Relaxed structures: MgCu2SiS4

In MgCu2SiS4, every Cu atom was replaced by Li or Au. Each began in the structure of MgCu2SiS4, and the atoms and the lattice relaxed within its symmetry.

MgCu2SiS4 (I-42m), relaxed in PBEsol (VASP):
{"group": "I-42m", "cell": {"a": 5.376, "c": 10.12}, "sites": [["Cu", "4d", 0, 0.5, 0.25], ["Mg", "2a", 0, 0, 0], ["S", "8i", 0.2253, 0.2253, 0.6278], ["Si", "2b", 0, 0, 0.5]]}

MgCu2SiS4 (I-42m), relaxed in PBEsol+U (Quantum ESPRESSO):
{"group": "I-42m", "cell": {"a": 5.402, "c": 10.241}, "sites": [["Cu", "4d", 0, 0.5, 0.25], ["Mg", "2a", 0, 0, 0], ["S", "8i", 0.2246, 0.2246, 0.6261], ["Si", "2b", 0, 0, 0.5]]}

MgCu2SiS4 (I-42m), relaxed in N12 (VASP):
{"group": "I-42m", "cell": {"a": 5.335, "c": 10.198}, "sites": [["Cu", "4d", 0, 0.5, 0.25], ["Mg", "2a", 0, 0, 0], ["S", "8i", 0.2247, 0.2247, 0.6244], ["Si", "2b", 0, 0, 0.5]]}

MgCu2SiS4 (I-42m), relaxed in r2SCAN (GPAW):
{"group": "I-42m", "cell": {"a": 5.401, "c": 10.261}, "sites": [["Cu", "4d", 0, 0.5, 0.25], ["Mg", "2a", 0, 0, 0], ["S", "8i", 0.2251, 0.2251, 0.6255], ["Si", "2b", 0, 0, 0.5]]}

MgCu2SiS4 (I-42m), relaxed in HSE06 (VASP):
{"group": "I-42m", "cell": {"a": 5.404, "c": 10.34}, "sites": [["Cu", "4d", 0, 0.5, 0.25], ["Mg", "2a", 0, 0, 0], ["S", "8i", 0.2241, 0.2241, 0.6234], ["Si", "2b", 0, 0, 0.5]]}

MgCu2SiS4 (I-42m), relaxed in LDA (SIESTA):
{"group": "I-42m", "cell": {"a": 5.354, "c": 10.017}, "sites": [["Cu", "4d", 0, 0.5, 0.25], ["Mg", "2a", 0, 0, 0], ["S", "8i", 0.2258, 0.2258, 0.6292], ["Si", "2b", 0, 0, 0.5]]}

MgLi2SiS4 (I-42m), relaxed in N12 (VASP):
{"group": "I-42m", "cell": {"a": 5.325, "c": 10.921}, "sites": [["Li", "4d", 0, 0.5, 0.25], ["Mg", "2a", 0, 0, 0], ["S", "8i", 0.2234, 0.2234, 0.6167], ["Si", "2b", 0, 0, 0.5]]}

MgLi2SiS4 (I-42m), relaxed in LDA (SIESTA):
{"group": "I-42m", "cell": {"a": 5.358, "c": 10.702}, "sites": [["Li", "4d", 0, 0.5, 0.25], ["Mg", "2a", 0, 0, 0], ["S", "8i", 0.2238, 0.2238, 0.6216], ["Si", "2b", 0, 0, 0.5]]}

MgAu2SiS4 (I-42m), unstable to distortion according to a learned potential, relaxed in PBEsol+U (Quantum ESPRESSO):
{"group": "I-42m", "cell": {"a": 5.536, "c": 10.863}, "sites": [["Au", "4d", 0, 0.5, 0.25], ["Mg", "2a", 0, 0, 0], ["S", "8i", 0.2245, 0.2245, 0.6135], ["Si", "2b", 0, 0, 0.5]]}

MgAu2SiS4 (I-42m), unstable to distortion according to a learned potential, relaxed in N12 (VASP):
{"group": "I-42m", "cell": {"a": 5.469, "c": 11.074}, "sites": [["Au", "4d", 0, 0.5, 0.25], ["Mg", "2a", 0, 0, 0], ["S", "8i", 0.224, 0.224, 0.6099], ["Si", "2b", 0, 0, 0.5]]}

MgAu2SiS4 (I-42m), unstable to distortion according to a learned potential, relaxed in r2SCAN (GPAW):
{"group": "I-42m", "cell": {"a": 5.529, "c": 11.228}, "sites": [["Au", "4d", 0, 0.5, 0.25], ["Mg", "2a", 0, 0, 0], ["S", "8i", 0.2244, 0.2244, 0.6101], ["Si", "2b", 0, 0, 0.5]]}

MgAu2SiS4 (I-42m), unstable to distortion according to a learned potential, relaxed in HSE06 (VASP):
{"group": "I-42m", "cell": {"a": 5.522, "c": 11.153}, "sites": [["Au", "4d", 0, 0.5, 0.25], ["Mg", "2a", 0, 0, 0], ["S", "8i", 0.2237, 0.2237, 0.6103], ["Si", "2b", 0, 0, 0.5]]}

MgAu2SiS4 (I-42m), unstable to distortion according to a learned potential, relaxed in LDA (SIESTA):
{"group": "I-42m", "cell": {"a": 5.523, "c": 10.768}, "sites": [["Au", "4d", 0, 0.5, 0.25], ["Mg", "2a", 0, 0, 0], ["S", "8i", 0.2252, 0.2252, 0.6136], ["Si", "2b", 0, 0, 0.5]]}
